Relaxed structures: AgCd2InSe4

In AgCd2InSe4, one Ag atom in 4 was replaced by Zn, Au or Hg. All runs used one cell of 32 atoms, in which the atoms and the lattice relaxed.

AgCd2InSe4 (I-42m), relaxed in r2SCAN+rVV10+SOC:
{"group": "I-42m", "cell": {"a": 6.117, "c": 11.964}, "sites": [["Ag", "2a", 0, 0, 0], ["Cd", "4d", 0, 0.5, 0.25], ["In", "2b", 0, 0, 0.5], ["Se", "8i", 0.2468, 0.2468, 0.3769]]}

AgCd2InSe4 (I-42m), relaxed in HISS+SOC:
{"group": "I-42m", "cell": {"a": 6.128, "c": 11.993}, "sites": [["Ag", "2a", 0, 0, 0], ["Cd", "4d", 0, 0.5, 0.25], ["In", "2b", 0, 0, 0.5], ["Se", "8i", 0.2437, 0.2437, 0.3765]]}

Zn substituting for Ag in AgCd2InSe4 (I-42m), 1 in 4, relaxed in r2SCAN:
{"group": "I-4m2", "cell": {"a": 8.66, "c": 24.287}, "sites": [["Ag", "2b", 0, 0, 0.5], ["Ag", "2c", 0, 0.5, 0.25], ["Ag", "2d", 0, 0.5, 0.75], ["Cd", "16j", 0.2456, 0.2489, 0.1251], ["In", "4e", 0, 0, 0.2532], ["In", "4f", 0, 0.5, 0.0016], ["Se", "8i", 0, 0.2397, 0.942], ["Se", "8i", 0, 0.2442, 0.1901], ["Se", "8i", 0, 0.2505, 0.6863], ["Se", "8i", 0, 0.2523, 0.4377], ["Zn", "2a", 0, 0, 0]]}

Zn substituting for Ag in AgCd2InSe4 (I-42m), 1 in 4, relaxed in PBEsol:
{"group": "I-4m2", "cell": {"a": 8.574, "c": 24.13}, "sites": [["Ag", "2b", 0, 0, 0.5], ["Ag", "2c", 0, 0.5, 0.25], ["Ag", "2d", 0, 0.5, 0.75], ["Cd", "16j", 0.2456, 0.249, 0.1251], ["In", "4e", 0, 0, 0.2532], ["In", "4f", 0, 0.5, 0.0021], ["Se", "8i", 0, 0.239, 0.9416], ["Se", "8i", 0, 0.2474, 0.1902], ["Se", "8i", 0, 0.2485, 0.4377], ["Se", "8i", 0, 0.2537, 0.6865], ["Zn", "2a", 0, 0, 0]]}

Zn substituting for Ag in AgCd2InSe4 (I-42m), 1 in 4, relaxed in r2SCAN+rVV10+SOC:
{"group": "I-4m2", "cell": {"a": 8.611, "c": 24.138}, "sites": [["Ag", "2b", 0, 0, 0.5], ["Ag", "2c", 0, 0.5, 0.25], ["Ag", "2d", 0, 0.5, 0.75], ["Cd", "16j", 0.2452, 0.2488, 0.1251], ["In", "4e", 0, 0, 0.2536], ["In", "4f", 0, 0.5, 0.0014], ["Se", "8i", 0, 0.2391, 0.9419], ["Se", "8i", 0, 0.2446, 0.1902], ["Se", "8i", 0, 0.2515, 0.6861], ["Se", "8i", 0, 0.2517, 0.4377], ["Zn", "2a", 0, 0, 0]]}

Zn substituting for Ag in AgCd2InSe4 (I-42m), 1 in 4, relaxed in HSE06:
{"group": "I-4m2", "cell": {"a": 8.681, "c": 24.352}, "sites": [["Ag", "2b", 0, 0, 0.5], ["Ag", "2c", 0, 0.5, 0.25], ["Ag", "2d", 0, 0.5, 0.75], ["Cd", "16j", 0.2462, 0.2493, 0.1252], ["In", "4e", 0, 0, 0.2527], ["In", "4f", 0, 0.5, 0.0021], ["Se", "8i", 0, 0.2422, 0.9419], ["Se", "8i", 0, 0.2433, 0.1897], ["Se", "8i", 0, 0.2486, 0.6865], ["Se", "8i", 0, 0.2534, 0.4377], ["Zn", "2a", 0, 0, 0]]}

Au substituting for Ag in AgCd2InSe4 (I-42m), 1 in 4, relaxed in r2SCAN:
{"group": "I-4m2", "cell": {"a": 8.687, "c": 24.097}, "sites": [["Ag", "2b", 0, 0, 0.5], ["Ag", "2c", 0, 0.5, 0.25], ["Ag", "2d", 0, 0.5, 0.75], ["Au", "2a", 0, 0, 0], ["Cd", "16j", 0.2492, 0.2494, 0.1248], ["In", "4e", 0, 0, 0.2505], ["In", "4f", 0, 0.5, 0.0003], ["Se", "8i", 0, 0.2458, 0.1886], ["Se", "8i", 0, 0.2467, 0.6881], ["Se", "8i", 0, 0.2514, 0.9392], ["Se", "8i", 0, 0.2537, 0.4383]]}

Au substituting for Ag in AgCd2InSe4 (I-42m), 1 in 4, relaxed in PBEsol:
{"group": "I-4m2", "cell": {"a": 8.6, "c": 23.962}, "sites": [["Ag", "2b", 0, 0, 0.5], ["Ag", "2c", 0, 0.5, 0.25], ["Ag", "2d", 0, 0.5, 0.75], ["Au", "2a", 0, 0, 0], ["Cd", "16j", 0.2494, 0.2498, 0.1249], ["In", "4e", 0, 0, 0.2504], ["In", "4f", 0, 0.5, 0.0001], ["Se", "8i", 0, 0.2485, 0.9391], ["Se", "8i", 0, 0.2492, 0.1887], ["Se", "8i", 0, 0.25, 0.6883], ["Se", "8i", 0, 0.2504, 0.4385]]}

Au substituting for Ag in AgCd2InSe4 (I-42m), 1 in 4, relaxed in r2SCAN+rVV10+SOC:
{"group": "I-4m2", "cell": {"a": 8.635, "c": 23.952}, "sites": [["Ag", "2b", 0, 0, 0.5], ["Ag", "2c", 0, 0.5, 0.25], ["Ag", "2d", 0, 0.5, 0.75], ["Au", "2a", 0, 0, 0], ["Cd", "16j", 0.2491, 0.2493, 0.1248], ["In", "4e", 0, 0, 0.2506], ["In", "4f", 0, 0.5, 0.0003], ["Se", "8i", 0, 0.2464, 0.1887], ["Se", "8i", 0, 0.2476, 0.688], ["Se", "8i", 0, 0.2503, 0.9394], ["Se", "8i", 0, 0.2529, 0.4383]]}

Au substituting for Ag in AgCd2InSe4 (I-42m), 1 in 4, relaxed in HSE06:
{"group": "I-4m2", "cell": {"a": 8.697, "c": 24.169}, "sites": [["Ag", "2b", 0, 0, 0.5], ["Ag", "2c", 0, 0.5, 0.25], ["Ag", "2d", 0, 0.5, 0.75], ["Au", "2a", 0, 0, 0], ["Cd", "16j", 0.2492, 0.2493, 0.1248], ["In", "4e", 0, 0, 0.2505], ["In", "4f", 0, 0.5, 0.0003], ["Se", "8i", 0, 0.2446, 0.1885], ["Se", "8i", 0, 0.2455, 0.6879], ["Se", "8i", 0, 0.2523, 0.9393], ["Se", "8i", 0, 0.2549, 0.4382]]}

Au substituting for Ag in AgCd2InSe4 (I-42m), 1 in 4, relaxed in HISS+SOC:
{"group": "I-4m2", "cell": {"a": 8.645, "c": 24.016}, "sites": [["Ag", "2b", 0, 0, 0.5], ["Ag", "2c", 0, 0.5, 0.25], ["Ag", "2d", 0, 0.5, 0.75], ["Au", "2a", 0, 0, 0], ["Cd", "16j", 0.249, 0.2491, 0.1247], ["In", "4e", 0, 0, 0.2507], ["In", "4f", 0, 0.5, 0.0003], ["Se", "8i", 0, 0.2433, 0.1885], ["Se", "8i", 0, 0.2446, 0.6877], ["Se", "8i", 0, 0.2528, 0.9395], ["Se", "8i", 0, 0.256, 0.4381]]}

Hg substituting for Ag in AgCd2InSe4 (I-42m), 1 in 4, relaxed in r2SCAN:
{"group": "I-4m2", "cell": {"a": 8.74, "c": 24.226}, "sites": [["Ag", "2b", 0, 0, 0.5], ["Ag", "2c", 0, 0.5, 0.25], ["Ag", "2d", 0, 0.5, 0.75], ["Cd", "16j", 0.2464, 0.2496, 0.3736], ["Hg", "2a", 0, 0, 0], ["In", "4e", 0, 0, 0.2495], ["In", "4f", 0, 0.5, 0.0013], ["Se", "8i", 0, 0.2457, 0.6891], ["Se", "8i", 0, 0.2467, 0.1885], ["Se", "8i", 0, 0.253, 0.4383], ["Se", "8i", 0, 0.2586, 0.9364]]}

Hg substituting for Ag in AgCd2InSe4 (I-42m), 1 in 4, relaxed in PBEsol:
{"group": "I-4m2", "cell": {"a": 8.641, "c": 24.125}, "sites": [["Ag", "2b", 0, 0, 0.5], ["Ag", "2c", 0, 0.5, 0.25], ["Ag", "2d", 0, 0.5, 0.75], ["Cd", "16j", 0.2462, 0.25, 0.3735], ["Hg", "2a", 0, 0, 0], ["In", "4e", 0, 0, 0.2497], ["In", "4f", 0, 0.5, 0.0017], ["Se", "8i", 0, 0.2493, 0.4384], ["Se", "8i", 0, 0.2493, 0.6891], ["Se", "8i", 0, 0.2499, 0.1888], ["Se", "8i", 0, 0.2561, 0.9365]]}

Hg substituting for Ag in AgCd2InSe4 (I-42m), 1 in 4, relaxed in r2SCAN+rVV10+SOC:
{"group": "I-4m2", "cell": {"a": 8.687, "c": 24.074}, "sites": [["Ag", "2b", 0, 0, 0.5], ["Ag", "2c", 0, 0.5, 0.25], ["Ag", "2d", 0, 0.5, 0.75], ["Cd", "16j", 0.2465, 0.2498, 0.3737], ["Hg", "2a", 0, 0, 0], ["In", "4e", 0, 0, 0.2496], ["In", "4f", 0, 0.5, 0.0014], ["Se", "8i", 0, 0.2466, 0.689], ["Se", "8i", 0, 0.2474, 0.1886], ["Se", "8i", 0, 0.2522, 0.4383], ["Se", "8i", 0, 0.2573, 0.9366]]}

Hg substituting for Ag in AgCd2InSe4 (I-42m), 1 in 4, relaxed in HSE06:
{"group": "I-4m2", "cell": {"a": 8.754, "c": 24.289}, "sites": [["Ag", "2b", 0, 0, 0.5], ["Ag", "2c", 0, 0.5, 0.25], ["Ag", "2d", 0, 0.5, 0.75], ["Cd", "16j", 0.2467, 0.2498, 0.3737], ["Hg", "2a", 0, 0, 0], ["In", "4e", 0, 0, 0.2496], ["In", "4f", 0, 0.5, 0.0015], ["Se", "8i", 0, 0.2445, 0.6889], ["Se", "8i", 0, 0.2453, 0.1885], ["Se", "8i", 0, 0.2542, 0.4381], ["Se", "8i", 0, 0.2583, 0.9369]]}
